Mo2SbP (Pmn21)

Mo2SbP was derived from Mo2AsP (Pmn21; itself made from MoAs by substitution) by replacing As by Sb.

Method
We optimised the atoms and lattice with plane-wave r2SCAN, keeping the symmetry. For comparison we relaxed it with the hybrid HSE06.

Computing times, on virtual CPUs of a shared Intel Xeon server
Method | k-points | One run
r2SCAN | 11×6×6 | 2.4 min on 2 CPUs
r2SCAN+SOC | 11×6×6 | 2.8 min on 4 CPUs
HSE06 | 9×5×5 | 3.8 min on 4 CPUs
One run is the wall time to compute the 8-atom cell from scratch, at fixed geometry with those k-points, plus any analysis of its bands, orbitals and charges, which differs between methods.

The formation energy's elemental references include orthorhombic P. The resistivity is only the part that phonons cause in a perfect, ordered crystal, by the Boltzmann equation with harmonic phonons and no thermal expansion. In tests, half of 74 compounds measured 1.1 to 2 times r2SCAN's value, or 1.2 to 2.1 times PBEsol's, in part from their defects. A quarter measured more, carbides often several times as much, and a few about a third less than was computed. With a mean free path under about 3 nm a real metal's resistivity begins to saturate. That is left out, and may be why PBEsol puts titanium's and vanadium's about 25% high. Vanadium's is 60% high in r2SCAN, which makes its coupling too strong. The mean over directions is the inverse of the mean conductivity, and is near a polycrystal's value. HSE06 tends to make a metal's bands too wide and its moments too large, so a GGA is often nearer to measurement.

Structure
The crystal is orthorhombic (Pmn21). Its primitive cell in POSCAR format:
Mo2SbP
1.0
3.3759 0 0
0 6.2108 0
0 0 6.497
P Sb Mo
2 2 4
Direct
0 0.4377 0.0694
0.5 0.5623 0.5694
0.5 0.0572 0.9326
0 0.9428 0.4326
0.5 0.2726 0.3143
0 0.297 0.6838
0.5 0.703 0.1838
0 0.7274 0.8143

Properties
Method | Formation energy (eV/atom) | Volume per atom (Å³) | Resistivity from phonons at 300 K (mean over directions), in μΩ cm
r2SCAN | −0.205 | 17.03 | 73.9
HSE06 | −0.231 | 16.64 | n/a

It has no band gap in r2SCAN, and the states at the Fermi level are mainly Mo d. It has none in HSE06 either.

Stability
At 0 K, r2SCAN finds no imaginary vibration in a supercell of 128 atoms.